Relaxed structures: Pb4STe3

A uniaxial stress strained Pb4STe3 along [001]. Positive strain is tensile. The atoms and the rest of the lattice relaxed, so that the only stress is the imposed one.

Pb4STe3 (P4/mmm), unstable to distortion according to a learned potential, relaxed in HSE06 (VASP):
{"group": "P4/mmm", "cell": {"a": 4.525, "c": 12.783}, "sites": [["Pb", "1a", 0, 0, 0], ["Pb", "1b", 0, 0, 0.5], ["Pb", "2h", 0.5, 0.5, 0.2649], ["S", "1d", 0.5, 0.5, 0.5], ["Te", "1c", 0.5, 0.5, 0], ["Te", "2g", 0, 0, 0.2519]]}

Pb4STe3 (P4/mmm), unstable to distortion according to a learned potential, relaxed in PBEsol (VASP):
{"group": "P4/mmm", "cell": {"a": 4.477, "c": 12.642}, "sites": [["Pb", "1a", 0, 0, 0], ["Pb", "1b", 0, 0, 0.5], ["Pb", "2h", 0.5, 0.5, 0.2646], ["S", "1d", 0.5, 0.5, 0.5], ["Te", "1c", 0.5, 0.5, 0], ["Te", "2g", 0, 0, 0.2512]]}

Pb4STe3 (P4/mmm), unstable to distortion according to a learned potential, relaxed in r2SCAN (VASP):
{"group": "P4/mmm", "cell": {"a": 4.54, "c": 12.815}, "sites": [["Pb", "1a", 0, 0, 0], ["Pb", "1b", 0, 0, 0.5], ["Pb", "2h", 0.5, 0.5, 0.2649], ["S", "1d", 0.5, 0.5, 0.5], ["Te", "1c", 0.5, 0.5, 0], ["Te", "2g", 0, 0, 0.252]]}

Pb4STe3 (P4/mmm), unstable to distortion according to a learned potential, relaxed in optPBE-vdW (VASP):
{"group": "P4/mmm", "cell": {"a": 4.584, "c": 12.945}, "sites": [["Pb", "1a", 0, 0, 0], ["Pb", "1b", 0, 0, 0.5], ["Pb", "2h", 0.5, 0.5, 0.2648], ["S", "1d", 0.5, 0.5, 0.5], ["Te", "1c", 0.5, 0.5, 0], ["Te", "2g", 0, 0, 0.2518]]}

Pb4STe3 (P4/mmm), -1% uniaxial strain along [001], relaxed in HSE06 (VASP):
{"group": "P4/mmm", "cell": {"a": 4.527, "c": 12.653}, "sites": [["Pb", "1a", 0, 0, 0], ["Pb", "1b", 0, 0, 0.5], ["Pb", "2h", 0.5, 0.5, 0.2645], ["S", "1d", 0.5, 0.5, 0.5], ["Te", "1c", 0.5, 0.5, 0], ["Te", "2g", 0, 0, 0.2516]]}

Pb4STe3 (P4/mmm), -1% uniaxial strain along [001], relaxed in PBEsol (VASP):
{"group": "P4/mmm", "cell": {"a": 4.479, "c": 12.516}, "sites": [["Pb", "1a", 0, 0, 0], ["Pb", "1b", 0, 0, 0.5], ["Pb", "2h", 0.5, 0.5, 0.2642], ["S", "1d", 0.5, 0.5, 0.5], ["Te", "1c", 0.5, 0.5, 0], ["Te", "2g", 0, 0, 0.2511]]}

Pb4STe3 (P4/mmm), -1% uniaxial strain along [001], relaxed in r2SCAN (VASP):
{"group": "P4/mmm", "cell": {"a": 4.542, "c": 12.687}, "sites": [["Pb", "1a", 0, 0, 0], ["Pb", "1b", 0, 0, 0.5], ["Pb", "2h", 0.5, 0.5, 0.2646], ["S", "1d", 0.5, 0.5, 0.5], ["Te", "1c", 0.5, 0.5, 0], ["Te", "2g", 0, 0, 0.2518]]}

Pb4STe3 (P4/mmm), -1% uniaxial strain along [001], relaxed in optPBE-vdW (VASP):
{"group": "P4/mmm", "cell": {"a": 4.586, "c": 12.816}, "sites": [["Pb", "1a", 0, 0, 0], ["Pb", "1b", 0, 0, 0.5], ["Pb", "2h", 0.5, 0.5, 0.2644], ["S", "1d", 0.5, 0.5, 0.5], ["Te", "1c", 0.5, 0.5, 0], ["Te", "2g", 0, 0, 0.2516]]}

Pb4STe3 (P4/mmm), +1% uniaxial strain along [001], relaxed in HSE06 (VASP):
{"group": "P4/mmm", "cell": {"a": 4.522, "c": 12.909}, "sites": [["Pb", "1a", 0, 0, 0], ["Pb", "1b", 0, 0, 0.5], ["Pb", "2h", 0.5, 0.5, 0.2653], ["S", "1d", 0.5, 0.5, 0.5], ["Te", "1c", 0.5, 0.5, 0], ["Te", "2g", 0, 0, 0.2522]]}

Pb4STe3 (P4/mmm), +1% uniaxial strain along [001], relaxed in PBEsol (VASP):
{"group": "P4/mmm", "cell": {"a": 4.475, "c": 12.769}, "sites": [["Pb", "1a", 0, 0, 0], ["Pb", "1b", 0, 0, 0.5], ["Pb", "2h", 0.5, 0.5, 0.265], ["S", "1d", 0.5, 0.5, 0.5], ["Te", "1c", 0.5, 0.5, 0], ["Te", "2g", 0, 0, 0.2514]]}

Pb4STe3 (P4/mmm), +1% uniaxial strain along [001], relaxed in r2SCAN (VASP):
{"group": "P4/mmm", "cell": {"a": 4.537, "c": 12.943}, "sites": [["Pb", "1a", 0, 0, 0], ["Pb", "1b", 0, 0, 0.5], ["Pb", "2h", 0.5, 0.5, 0.2655], ["S", "1d", 0.5, 0.5, 0.5], ["Te", "1c", 0.5, 0.5, 0], ["Te", "2g", 0, 0, 0.2523]]}

Pb4STe3 (P4/mmm), +1% uniaxial strain along [001], relaxed in optPBE-vdW (VASP):
{"group": "P4/mmm", "cell": {"a": 4.581, "c": 13.075}, "sites": [["Pb", "1a", 0, 0, 0], ["Pb", "1b", 0, 0, 0.5], ["Pb", "2h", 0.5, 0.5, 0.2652], ["S", "1d", 0.5, 0.5, 0.5], ["Te", "1c", 0.5, 0.5, 0], ["Te", "2g", 0, 0, 0.2521]]}

Pb4STe3 (P4/mmm), +2% uniaxial strain along [001], relaxed in HSE06 (VASP):
{"group": "P4/mmm", "cell": {"a": 4.52, "c": 13.037}, "sites": [["Pb", "1a", 0, 0, 0], ["Pb", "1b", 0, 0, 0.5], ["Pb", "2h", 0.5, 0.5, 0.2659], ["S", "1d", 0.5, 0.5, 0.5], ["Te", "1c", 0.5, 0.5, 0], ["Te", "2g", 0, 0, 0.2525]]}

Pb4STe3 (P4/mmm), +2% uniaxial strain along [001], relaxed in PBEsol (VASP):
{"group": "P4/mmm", "cell": {"a": 4.473, "c": 12.895}, "sites": [["Pb", "1a", 0, 0, 0], ["Pb", "1b", 0, 0, 0.5], ["Pb", "2h", 0.5, 0.5, 0.2655], ["S", "1d", 0.5, 0.5, 0.5], ["Te", "1c", 0.5, 0.5, 0], ["Te", "2g", 0, 0, 0.2516]]}

Pb4STe3 (P4/mmm), +2% uniaxial strain along [001], relaxed in r2SCAN (VASP):
{"group": "P4/mmm", "cell": {"a": 4.535, "c": 13.072}, "sites": [["Pb", "1a", 0, 0, 0], ["Pb", "1b", 0, 0, 0.5], ["Pb", "2h", 0.5, 0.5, 0.2661], ["S", "1d", 0.5, 0.5, 0.5], ["Te", "1c", 0.5, 0.5, 0], ["Te", "2g", 0, 0, 0.2527]]}

Pb4STe3 (P4/mmm), +2% uniaxial strain along [001], relaxed in optPBE-vdW (VASP):
{"group": "P4/mmm", "cell": {"a": 4.579, "c": 13.204}, "sites": [["Pb", "1a", 0, 0, 0], ["Pb", "1b", 0, 0, 0.5], ["Pb", "2h", 0.5, 0.5, 0.2657], ["S", "1d", 0.5, 0.5, 0.5], ["Te", "1c", 0.5, 0.5, 0], ["Te", "2g", 0, 0, 0.2524]]}

Pb4STe3 (P4/mmm), +2% uniaxial strain along [001], other dimensions held, relaxed in HSE06 (VASP):
{"group": "P4/mmm", "cell": {"a": 4.525, "c": 13.037}, "sites": [["Pb", "1a", 0, 0, 0], ["Pb", "1b", 0, 0, 0.5], ["Pb", "2h", 0.5, 0.5, 0.266], ["S", "1d", 0.5, 0.5, 0.5], ["Te", "1c", 0.5, 0.5, 0], ["Te", "2g", 0, 0, 0.2526]]}

Pb4STe3 (P4/mmm), +2% uniaxial strain along [001], other dimensions held, relaxed in PBEsol (VASP):
{"group": "P4/mmm", "cell": {"a": 4.477, "c": 12.895}, "sites": [["Pb", "1a", 0, 0, 0], ["Pb", "1b", 0, 0, 0.5], ["Pb", "2h", 0.5, 0.5, 0.2654], ["S", "1d", 0.5, 0.5, 0.5], ["Te", "1c", 0.5, 0.5, 0], ["Te", "2g", 0, 0, 0.2517]]}

Pb4STe3 (P4/mmm), +2% uniaxial strain along [001], other dimensions held, relaxed in r2SCAN (VASP):
{"group": "P4/mmm", "cell": {"a": 4.54, "c": 13.072}, "sites": [["Pb", "1a", 0, 0, 0], ["Pb", "1b", 0, 0, 0.5], ["Pb", "2h", 0.5, 0.5, 0.2661], ["S", "1d", 0.5, 0.5, 0.5], ["Te", "1c", 0.5, 0.5, 0], ["Te", "2g", 0, 0, 0.2527]]}

Pb4STe3 (P4/mmm), +2% uniaxial strain along [001], other dimensions held, relaxed in optPBE-vdW (VASP):
{"group": "P4/mmm", "cell": {"a": 4.584, "c": 13.204}, "sites": [["Pb", "1a", 0, 0, 0], ["Pb", "1b", 0, 0, 0.5], ["Pb", "2h", 0.5, 0.5, 0.2658], ["S", "1d", 0.5, 0.5, 0.5], ["Te", "1c", 0.5, 0.5, 0], ["Te", "2g", 0, 0, 0.2524]]}
